Relaxed structures: MoPd5

In MoPd5, every Pd atom was replaced by Cu, Zn or Au. Each began in the structure of MoPd5, and the atoms and the lattice relaxed within its symmetry.

MoPd5 (P-62m), relaxed in PBEsol:
{"group": "P-62m", "cell": {"a": 4.764, "c": 4.435}, "sites": [["Mo", "1a", 0, 0, 0], ["Pd", "2c", "1/3", "2/3", 0], ["Pd", "3g", 0, 0.3286, 0.5]]}

MoPd5 (P-62m), relaxed in HISS:
{"group": "P-62m", "cell": {"a": 4.788, "c": 4.426}, "sites": [["Mo", "1a", 0, 0, 0], ["Pd", "2c", "1/3", "2/3", 0], ["Pd", "3g", 0, 0.3248, 0.5]]}

MoCu5 (P-62m), relaxed in r2SCAN:
{"group": "P-62m", "cell": {"a": 4.461, "c": 4.261}, "sites": [["Cu", "2c", "1/3", "2/3", 0], ["Cu", "3g", 0, 0.3404, 0.5], ["Mo", "1a", 0, 0, 0]]}

MoCu5 (P-62m), relaxed in HISS:
{"group": "P-62m", "cell": {"a": 4.481, "c": 4.287}, "sites": [["Cu", "2c", "1/3", "2/3", 0], ["Cu", "3g", 0, 0.34, 0.5], ["Mo", "1a", 0, 0, 0]]}

MoZn5 (P-62m), unstable to distortion according to a learned potential, relaxed in PBEsol:
{"group": "P-62m", "cell": {"a": 4.891, "c": 4.059}, "sites": [["Mo", "1a", 0, 0, 0], ["Zn", "2c", "1/3", "2/3", 0], ["Zn", "3g", 0, 0.3619, 0.5]]}

MoZn5 (P-62m), unstable to distortion according to a learned potential, relaxed in HSE06:
{"group": "P-62m", "cell": {"a": 4.971, "c": 4.11}, "sites": [["Mo", "1a", 0, 0, 0], ["Zn", "2c", "1/3", "2/3", 0], ["Zn", "3g", 0, 0.3551, 0.5]]}

MoZn5 (P-62m), unstable to distortion according to a learned potential, relaxed in HISS:
{"group": "P-62m", "cell": {"a": 4.942, "c": 4.091}, "sites": [["Mo", "1a", 0, 0, 0], ["Zn", "2c", "1/3", "2/3", 0], ["Zn", "3g", 0, 0.3583, 0.5]]}

MoAu5 (P-62m), spin-polarized, relaxed in PBEsol:
{"group": "P-62m", "cell": {"a": 4.911, "c": 4.796}, "sites": [["Au", "2c", "1/3", "2/3", 0], ["Au", "3g", 0, 0.3223, 0.5], ["Mo", "1a", 0, 0, 0]]}

MoAu5 (P-62m), spin-polarized, relaxed in HISS:
{"group": "P-62m", "cell": {"a": 4.924, "c": 4.914}, "sites": [["Au", "2c", "1/3", "2/3", 0], ["Au", "3g", 0, 0.325, 0.5], ["Mo", "1a", 0, 0, 0]]}

MoCu5 (P-62m), held on the lattice of MoPd5, relaxed in r2SCAN:
{"group": "P-62m", "cell": {"a": 4.801, "c": 4.46}, "sites": [["Cu", "2c", "1/3", "2/3", 0], ["Cu", "3g", 0, 0.326, 0.5], ["Mo", "1a", 0, 0, 0]]}

MoCu5 (P-62m), held on the lattice of MoPd5, relaxed in PBEsol:
{"group": "P-62m", "cell": {"a": 4.764, "c": 4.435}, "sites": [["Cu", "2c", "1/3", "2/3", 0], ["Cu", "3g", 0, 0.3272, 0.5], ["Mo", "1a", 0, 0, 0]]}

MoCu5 (P-62m), held on the lattice of MoPd5, relaxed in HISS:
{"group": "P-62m", "cell": {"a": 4.788, "c": 4.426}, "sites": [["Cu", "2c", "1/3", "2/3", 0], ["Cu", "3g", 0, 0.3292, 0.5], ["Mo", "1a", 0, 0, 0]]}
